Crystal record: ScTlSnBr6 (P312)

The starting structure is a calculated one from the Alexandria database (agm005084453).

Method
Our DFT code relaxed the cell in r2SCAN, with our DFT code's soft PAW datasets, plane waves to 500 eV, Gaussian smearing of 0.02 eV. That geometry also served for the hybrid HSE06 (VASP). A copy was also relaxed with PBEsol (our DFT code) and the machine-learned potential SevenNet-l3i5.

Computing times, on virtual CPUs of a shared AMD EPYC server
Method | k-points | One run
r2SCAN (our DFT code) | 5×5×4 | 68 s on 1 CPU
PBEsol (our DFT code) | 5×5×4 | 29 s on 1 CPU
r2SCAN+rVV10 (our DFT code) | 5×5×4 | 94 s on 2 CPUs
SCAN0 (VASP) | 3×3×2 | not given
HSE06 (VASP) | 3×3×2 | not given
HSE06+BSE (VASP) | 4×4×4 | not given
SevenNet-l3i5 | n/a | under 1 s on 1 CPU
One run is the wall time to compute the 9-atom cell from scratch, at fixed geometry with those k-points, plus any analysis of its bands, orbitals and charges, which differs between methods. The time of a method with +BSE in its name includes its semilocal bands and screening, but not the run whose gap it borrows.

Spin-orbit coupling is left out of the properties listed below, though the crystal holds Tl. The formation energy's elemental references include the Br2 molecule.

Structure
Trigonal, P312 (No. 149), with a = 7.358 Å, c = 6.978 Å
Sc 1d (1/3, 2/3, 1/2)
Br 6l (0.0312, 0.3824, 0.276)
Sn 1f (2/3, 1/3, 1/2)
Tl 1a (0, 0, 0)

Sc has 6 Br at 2.67 Å; Tl has 6 Br at 3.32 Å; Sn has 6 Br at 2.97 Å.

Stability
At 0 K, r2SCAN finds a vibration that is very soft or unstable.

Properties
Property | Method and value
Band gap (eV) | r2SCAN gives 2.72, HSE06 gives 3.51, PBEsol gives 2.39
Formation energy (eV/atom) | r2SCAN gives −1.487, PBEsol gives −1.346, SevenNet-l3i5 gives −1.328
Volume per atom (Å³) | r2SCAN gives 36.36, PBEsol gives 34.85, SevenNet-l3i5 gives 38.82
Bulk modulus (GPa) | PBEsol gives 16, SevenNet-l3i5 gives 11
Harmonic-mean electron mass (m_e) | r2SCAN gives 2.991, PBEsol gives 2.557
Harmonic-mean hole mass (m_e) | PBEsol gives 2.28

In r2SCAN the gap is indirect; the valence edge is mainly Br p and Sn s; the conduction edge is mainly Sc d. SCAN0 typically makes a semiconductor's gap 0.7 eV too wide. The hybrid SCAN0 in the program VASP disagrees on the band gap, giving 4.46 eV. Excitons were added by the Bethe-Salpeter equation (HSE06+BSE, in VASP), on r2SCAN bands moved rigidly to the gap of HSE06. In tests, such excitons' binding energies lay 10 to 90% above those of published calculations. The ions are held still. In a polar crystal their screening weakens the real binding, at times severalfold if it is well under 1 eV. The equation's k-mesh and limited bands can put its refractive index 5% off, or 10% near the absorption edge. HSE06's gap is often 1 to 3 eV too narrow in a wide-gap crystal, and about 1 eV in a thin film, which puts the excitons too low by as much, and an index up to 15% too high. In HSE06+BSE, the lowest direct exciton's binding energy is 0.90 eV, the lowest bright exciton's energy is 2.71 eV and the mean refractive index at 589 nm is 2.46. The binding energy counts from the smallest direct gap, and that exciton is bright.